Crystal record: YTaPt2 (Amm2)

The starting structure is that of ZrNi (Cmcm), with Zr replaced by equal parts of Y and Ta and Ni replaced by Pt in one ordered arrangement.

Method
The geometry is from PBEsol (GPAW, 550 eV cutoff) under symmetry constraints. Single-point runs followed with SCAN (VASP). Values from the machine-learned potential SevenNet-0 follow a separate relaxation.

Computing times, on virtual CPUs of a shared server
Method | k-points | One run
PBEsol (GPAW) | 8×11×11 | 2.3 min on 6 CPUs
SCAN (VASP) | 8×11×11 | not given
SevenNet-0 | n/a | under 1 s on 1 CPU
One run is the wall time to compute the 4-atom cell from scratch, at fixed geometry with those k-points, plus any analysis of its bands, orbitals and charges, which differs between methods.

A machine-learned potential finds that this structure, once disturbed, distorts and gains at least 5 meV per atom. The density of states is a broadened average over interpolated bands, and can be 20% or more from the value at the Fermi level itself. The Fermi velocity is from interpolated bands, which at times puts it 10 to 20% too low.

Structure
{"space_group": "Amm2 (No. 38)", "abc_angstrom": [4.321, 3.365, 10.311], "angles": [90, 90, 90], "sites": [["Y", "2b", 0.5, 0, 0.3561], ["Ta", "2a", 0, 0, 0.6397], ["Pt", "2a", 0, 0, 0.9111], ["Pt", "2b", 0.5, 0, 0.093]]}

Stability
At 0 K, SevenNet-0 finds it unstable, with imaginary vibration in a supercell of 64 atoms (down to 27i cm⁻¹).

Properties
Property | Method and value
Formation energy (eV/atom) | PBEsol gives −0.748, SevenNet-0 gives −0.857
Volume per atom (Å³) | PBEsol gives 18.74, SevenNet-0 gives 19.29
Bulk modulus (GPa) | SevenNet-0 gives 160
Density of states at E_F (states/eV per atom) | PBEsol gives 0.60, SCAN gives 0.48
Mean Fermi velocity (10⁵ m/s) | PBEsol gives 3.4, SCAN gives 4.1

It has no band gap in PBEsol, and the states at the Fermi level are mainly Ta d and Pt d.